Computed properties of Li2BaMgAsPO8 (P3)

This crystal was modelled from Li2BaMgP2O8 (P-3) by replacing 50% of the P by As in an ordered pattern.

PBEsol: plane-wave DFT (VASP), gave the structure
HSEsol: hybrid DFT (VASP), at the PBEsol geometry
MACE-MPA-0: machine-learned potential, relaxed for itself
r2SCAN: meta-GGA DFT (VASP), at the PBEsol geometry

Computing times, on virtual CPUs of a shared server
Method | k-points | One run
PBEsol (VASP) | 6×6×4 | 6 min on 1 CPU
r2SCAN (VASP) | 6×6×4 | 5.4 min on 2 CPUs
HSEsol (VASP) | 3×3×2 | 3.1 min on 4 CPUs
MACE-MPA-0 | n/a | under 1 s on 1 CPU
One run is the wall time to compute the 14-atom cell from scratch, at fixed geometry with those k-points, plus any analysis of its bands, orbitals and charges, which differs between methods.

The formation energy's elemental references include orthorhombic P.

The crystal is trigonal (P3). Its primitive cell in extended XYZ format, in Å:
14
Lattice="5.1183 0 0 -2.5591 4.4326 0 0 0 7.1497" pbc="T T T"
Li 2.559 1.478 1.701
Li 0 2.955 5.398
O 2.559 1.478 3.675
O 0 2.955 3.346
O 0.933 1.335 5.892
O 3.249 2.957 5.892
O 3.496 0.14 5.892
O 1.47 3.122 1.301
O -0.591 1.599 1.301
O -0.879 4.145 1.301
Mg 0 0 0.046
As 2.559 1.478 5.38
P 0 2.955 1.797
Ba 0 0 3.551

Li has 4 O at 1.93 to 2.05 Å; Mg has 6 O at 2.09 to 2.12 Å; As has 4 O at 1.71 Å.

Property | Method and value
Band gap (eV) | PBEsol gives 4.30, HSEsol gives 6.21, r2SCAN gives 5.09
Formation energy (eV/atom) | PBEsol gives −2.429, MACE-MPA-0 gives −2.487
Volume per atom (Å³) | PBEsol gives 11.59, MACE-MPA-0 gives 12.03
Bulk modulus (GPa) | MACE-MPA-0 gives 84
Harmonic-mean electron mass (m_e) | PBEsol gives 0.613

In PBEsol the gap is nearly direct; the valence edge is mainly O p.

At 0 K, MACE-MPA-0 finds no imaginary vibration in a supercell of 56 atoms. Its PBEsol energy of mixing from Li2BaMgP2O8 and Li2BaMgAs2O8 in the P-3 structure is +6 meV/atom.